Tetragonal La2Ru4ZnSi3 from first principles

La2Ru4ZnSi3 was derived from La2Rh4ZnGe3 (P-4m2) by replacing Rh by Ru, then replacing Ge by Si.

r2SCAN: meta-GGA DFT (our DFT code), gave the structure
HSE06: hybrid DFT (our DFT code), at the r2SCAN geometry
PBEsol: plane-wave DFT (our DFT code), relaxed for itself
HSE12s+SOC: hybrid DFT (our DFT code), at the r2SCAN geometry

Computing times, on virtual CPUs of a shared Intel Xeon server
Method | k-points | One run
r2SCAN (our DFT code) | 7×7×3 | 97 s on 1 CPU
r2SCAN (VASP) | 7×7×3 | not given
PBEsol (our DFT code) | 7×7×3 | 61 s on 1 CPU
MS1 (VASP) | 7×7×3 | not given
r2SCAN+SOC (our DFT code) | 7×7×3 | 3 min on 1 CPU
HSE06 (our DFT code) | 7×7×3 | 2.5 min on 4 CPUs
HSE12s+SOC (our DFT code) | 7×7×3 | 6.1 min on 16 CPUs
One run is the wall time to compute the 10-atom cell from scratch, at fixed geometry with those k-points, plus any analysis of its bands, orbitals and charges, which differs between methods.

HSE06 tends to make a metal's bands too wide and its moments too large, so a GGA is often nearer to measurement. HSE12s+SOC tends to make a metal's bands too wide and its moments too large, so a GGA is often nearer to measurement. HSE12s is a refit of the screened hybrid HSE06, with more exact exchange of half the range. The density of states is a broadened average over interpolated bands, and can be 20% or more from the value at the Fermi level itself.

The crystal is tetragonal (P-4m2). Its primitive cell in extended XYZ format, in Å:
10
Lattice="4.2809 0 0 0 4.2809 0 0 0 9.6856" pbc="T T T"
Zn 2.14 2.14 4.843
Si 0 0 4.843
Si 0 2.14 8.571
Si 2.14 0 1.114
Ru 0 0 0
Ru 2.14 2.14 0
Ru 0 2.14 6.088
Ru 2.14 0 3.597
La 0 2.14 2.343
La 2.14 0 7.343

Property | Method and value
Formation energy (eV/atom) | r2SCAN gives −0.682, PBEsol gives −0.634
Volume per atom (Å³) | r2SCAN gives 17.75, PBEsol gives 17.36
Bulk modulus (GPa) | PBEsol gives 154
Density of states at E_F (states/eV per atom) | r2SCAN gives 0.42, HSE06 gives 0.31, PBEsol gives 0.48, HSE12s+SOC gives 0.33

It has no band gap in r2SCAN. It has none in HSE06 or HSE12s+SOC either.

At 0 K, PBEsol finds no imaginary vibration at the zone centre.